Crystal record: InAlGaAs2Sb (Cm)

This crystal was derived from InGa2As2Sb (Cm; itself made from GaAs by substitution) by replacing 50% of the Ga by Al in an ordered pattern.

r2SCAN: meta-GGA DFT (our DFT code), gave the structure
HSE06: hybrid DFT (our DFT code), relaxed for itself
PBEsol: plane-wave DFT (our DFT code), relaxed for itself

Computing times, on virtual CPUs of a shared AMD EPYC server
Method | k-points | One run
r2SCAN (our DFT code) | 6×3×6 | 2.9 min on 1 CPU
PBEsol (our DFT code) | 6×3×6 | 1.7 min on 1 CPU
r2SCAN+SOC (our DFT code) | 6×3×6 | 94 s on 4 CPUs
PBE0+SOC (our DFT code) | 4×2×4 | 4.5 min on 16 CPUs
HSE06 (our DFT code) | 4×2×4 | 1.9 min on 2 CPUs
One run is the wall time to compute the 12-atom cell from scratch, at fixed geometry with those k-points, plus any analysis of its bands, orbitals and charges, which differs between methods. Semilocal runs correct the energies, forces and stresses of PBE0+SOC (our DFT code) and HSE06 (our DFT code) for a coarse k-mesh, and a single run's time leaves them out.

Spin-orbit coupling is left out of the properties listed below, though the crystal holds Sb. The HSE06 k-mesh is coarse, which can put its gap about 0.1 eV off.

The crystal is monoclinic (Cm). Its primitive cell in POSCAR format:
InAlGaAs2Sb
1.0
0 4.2272 0
-1.9696 0 8.2466
9.2303 -2.1136 -0.0296
Al Ga As In Sb
2 2 4 2 2
Direct
0.9932 0.9959 0.9865
0.6696 0.8277 0.3393
0.999 0.5029 0.998
0.3382 0.1551 0.6764
0.248 0.8793 0.4961
0.9178 0.2058 0.8356
0.9237 0.7128 0.8475
0.5777 0.5543 0.1555
0.6596 0.3412 0.3192
0.3389 0.6808 0.6777
0.256 0.3679 0.512
0.5782 0.0262 0.1563

Band gap (eV): r2SCAN gives 0.00, HSE06 gives 0.21, PBEsol gives 0.00
Formation energy (eV/atom): r2SCAN gives −0.336, HSE06 gives −0.338, PBEsol gives −0.180
Volume per atom (Å³): r2SCAN gives 26.79, HSE06 gives 26.77, PBEsol gives 26.55
Bulk modulus (GPa): PBEsol gives 57

It has no band gap in r2SCAN. VdW-DF2 in the program VASP disagrees on the volume per atom, giving 30.21 Å³.

At 0 K, r2SCAN finds no imaginary vibration at the zone centre. Its r2SCAN energy of mixing from InGa2As2Sb and InAl2As2Sb in the Cm structure is +9 meV/atom.